Computed properties of Cs3PbSb3 (Cm)

The starting structure is a calculated one, made by putting other elements into a structure from the Materials Project or the Crystallography Open Database and relaxing it with the learned potential PET-OMat.

r2SCAN: meta-GGA DFT (VASP), gave the structure
PBEsol: plane-wave DFT (GPAW), relaxed for itself
MACE-MPA-0: machine-learned potential, relaxed for itself

Computing times, on virtual CPUs of a shared Intel Xeon server
Method | k-points | One run
r2SCAN (VASP) | 9×6×9 | not given
r2SCAN (GPAW) | 9×6×9 | 23 min on 8 CPUs
PBEsol (GPAW) | 9×6×9 | 6.4 min on 8 CPUs
LAK (VASP) | 9×6×9 | not given
MACE-MPA-0 | n/a | under 1 s on 1 CPU
One run is the wall time to compute the 7-atom cell from scratch, at fixed geometry with those k-points, plus any analysis of its bands, orbitals and charges, which differs between methods.

The density of states is a broadened average over interpolated bands, and can be 20% or more from the value at the Fermi level itself.

data_Cs3PbSb3
_symmetry_space_group_name_H-M 'Cm'
_symmetry_Int_Tables_number 8
_cell_length_a 19.289
_cell_length_b 4.479
_cell_length_c 7.554
_cell_angle_alpha 90
_cell_angle_beta 96.84
_cell_angle_gamma 90
loop_
_atom_site_label
_atom_site_fract_x
_atom_site_fract_y
_atom_site_fract_z
Sb1 0.2125 0 0.2494
Sb2 0.6657 0 0.0201
Sb3 0.913 0 0.4951
Cs1 0.9972 0 0.0009
Cs2 0.2902 0 0.7486
Cs3 0.5812 0 0.5021
Pb1 0.3712 0 0.2459

Formation energy (eV/atom): r2SCAN gives −0.511, PBEsol gives −0.372, MACE-MPA-0 gives −0.371
Volume per atom (Å³): r2SCAN gives 46.29, PBEsol gives 43.93, MACE-MPA-0 gives 47.29
Bulk modulus (GPa): MACE-MPA-0 gives 15
Density of states at E_F (states/eV per atom): r2SCAN gives 0.10, PBEsol gives 0.13

It has no band gap in r2SCAN, and the states at the Fermi level are mainly Sb p.

At 0 K, MACE-MPA-0 finds no imaginary vibration in a supercell of 28 atoms.